Orthorhombic K2MnPI from first principles

The starting structure is that of K2MnSe2 (Ibam), with Se replaced by equal parts of P and I in one ordered arrangement.

The geometry is from PBE (420 eV cutoff) under symmetry constraints. Values from the machine-learned potential MACE-MPA-0 follow a separate relaxation.

Computing times, on virtual CPUs of a shared Intel Xeon (Granite Rapids) server
Method | k-points | One run
PBE | 5×5×5 | 2.5 min on 4 CPUs
MACE-MPA-0 | n/a | under 1 s on 1 CPU
One run is the wall time to compute the 10-atom cell from scratch, at fixed geometry with those k-points, plus any analysis of its bands, orbitals and charges, which differs between methods.

Spin-orbit coupling is left out of the properties listed below, though the crystal holds I. The formation energy's elemental references include the I2 molecule, antiferromagnetic fcc Mn and orthorhombic P. Bulk K2MnPI was computed with parallel spins. At its relaxed geometry under PBE, the lower of two antiparallel starts ends about 145 meV per magnetic atom lower, so the moment, gap and stability given are not the ground state's.

The crystal is orthorhombic (Ima2). Its primitive cell in JSON:
{"lattice_angstrom": [[-3.8056, 6.7668, 3.348], [3.8056, 6.7668, -3.348], [-3.8056, -6.7668, -3.348]], "species": ["P", "P", "K", "K", "K", "K", "Mn", "Mn", "I", "I"], "fractional": [[0.5494, 0.0968, 0.9526], [0.1443, 0.5968, 0.0474], [0.4047, 0.8453, 0.0594], [0.0059, 0.1273, 0.3786], [0.7486, 0.6273, 0.6214], [0.7859, 0.3453, 0.9406], [0.2992, 0.7992, 0.5], [0.2992, 0.2992, 0.0], [0.9274, 0.8814, 0.546], [0.3355, 0.3814, 0.454]]}

Method | Band gap (eV) | Formation energy (eV/atom) | Spin moment per atom (μB) | Volume per atom (Å³)
PBE | 0.34 | −0.572 | 1.00 | 34.49
MACE-MPA-0 | n/a | −0.574 | n/a | 33.21

In PBE the conduction edge is mainly Mn d.

At 0 K, MACE-MPA-0 finds no imaginary vibration in a supercell of 80 atoms.